Crystal record: PdCu3Ag5 (Imm2)

PdCu3Ag5 was built from PdCu8 (I4/mmm) by replacing 62.5% of the Cu by Ag in an ordered pattern.

VASP relaxed the cell in r2SCAN, with PBE PAW potentials (Cu, Pd, Ag), a 500 eV cutoff, Gaussian smearing of 0.1 eV. A copy was also relaxed with PBEsol (GPAW) and the machine-learned potential MACE-MPA-0.

Computing times, on virtual CPUs of a shared Intel Xeon server
Method | k-points | One run
r2SCAN (VASP) | 9×9×9 | not given
r2SCAN (GPAW) | 9×9×9 | 11 min on 8 CPUs
PBEsol (GPAW) | 9×9×9 | 5 min on 8 CPUs
r2SCAN+rVV10 (VASP) | 9×9×9 | not given
MACE-MPA-0 | n/a | under 1 s on 1 CPU
One run is the wall time to compute the 9-atom cell from scratch, at fixed geometry with those k-points, plus any analysis of its bands, orbitals and charges, which differs between methods.

The density of states is a broadened average over interpolated bands, and can be 20% or more from the value at the Fermi level itself.

data_PdCu3Ag5
_symmetry_space_group_name_H-M 'Imm2'
_symmetry_Int_Tables_number 44
_cell_length_a 3.978
_cell_length_b 8.276
_cell_length_c 8.284
_cell_angle_alpha 90
_cell_angle_beta 90
_cell_angle_gamma 90
loop_
_atom_site_label
_atom_site_fract_x
_atom_site_fract_y
_atom_site_fract_z
Ag1 0 0.3345 0.6719
Ag2 0 0.327 0.3365
Ag3 0 0 0.6525
Cu1 0 0 0.3356
Cu2 0 0.341 0.9954
Pd1 0 0 0.0043

Method | Formation energy (eV/atom) | Volume per atom (Å³) | Bulk modulus (GPa) | Density of states within 0.4 eV of E_F (states/eV per atom)
r2SCAN | 0.045 | 15.15 | n/a | 0.26
PBEsol | 0.035 | 14.74 | n/a | 0.27
MACE-MPA-0 | 0.041 | 15.78 | 103 | n/a

It has no band gap in r2SCAN.

At 0 K, MACE-MPA-0 finds no imaginary vibration in a supercell of 72 atoms. In r2SCAN it is unstable against its elements.